Magnetic moments of Gd4B2C3 (Pbam)

The starting structure is that of Ho4C5 (Pbam), with Ho replaced by Gd, and the C on one of its sites replaced by B.

VASP relaxed the atoms and the lattice in PBE+U, with PBE PAW potentials (B, C, Gd), a 520 eV cutoff, Gaussian smearing of 0.1 eV, U = 6 eV on Gd f and 4×2×7 k-points along the computed cell's own vectors. The spins are collinear and spin–orbit coupling is left out, so no moment has an orbital part. An atom's moment is the part within a sphere round it, so the atoms' moments needn't add up to the cell's. In a test, a search of spin orders like the one below ended with antiparallel spins for three in four known antiferromagnets, and with parallel ones for seven in eight ferromagnets.

Computing times, on virtual CPUs of a shared server
Method | k-points | Work | Runs | Total CPU time
PBE+U (VASP) | 4×2×7 | 1 cell of 18 atoms, relaxed | 5 | 30 h
A total includes any relaxation, mostly from another method's geometry, and further runs for band edges, spin states, other properties or references, whose cells and meshes can differ.

The PBE+U formation energy is against the pure elements, each relaxed by the same method, and has no fitted corrections. In a test on known compounds, such values lay typically 0.05 eV per atom from measured enthalpies, and over 0.18 in one case of ten. It doesn't show whether the crystal is stable against other compounds.

The crystal is orthorhombic, Pbam (No. 55), with a = 6.586 Å, b = 12.829 Å, c = 3.882 Å. These and the sites are of the conventional cell, and the computed one has 18 atoms.

Element | Site | Position | Spin moment in PBE+U (μB)
B | 4g | 0.0625, 0.2696, 0 | 0.00
C | 2b | 0, 0, 1/2 | −0.13
C | 4g | 0.1014, 0.3785, 0 | −0.02
Gd | 4g | 0.2411, 0.0594, 0 | 6.96
Gd | 4h | 0.3335, 0.3302, 1/2 | 6.96

Property | Method and value
Net spin moment of the 18-atom cell | PBE+U gives 59.04 μB
Formation energy | PBE+U gives −0.162 eV/atom
Volume | PBE+U gives 18.22 Å³ per atom

In PBE+U the state given has parallel spins, and no gap or one of under 0.1 eV. Its spins started with sizes of 7 μB on Gd. The crystal was first relaxed from a start with parallel spins, and two other patterns of signs were then tried at that geometry. The first state is the one given. The nearest other had antiparallel spins that cancel, and lay 24 meV per atom of Gd above it. An order that wasn't tried may lie lower. The relaxation kept the symmetry of the atoms and their starting spins. Any distortions of under 0.02 Å were then averaged out.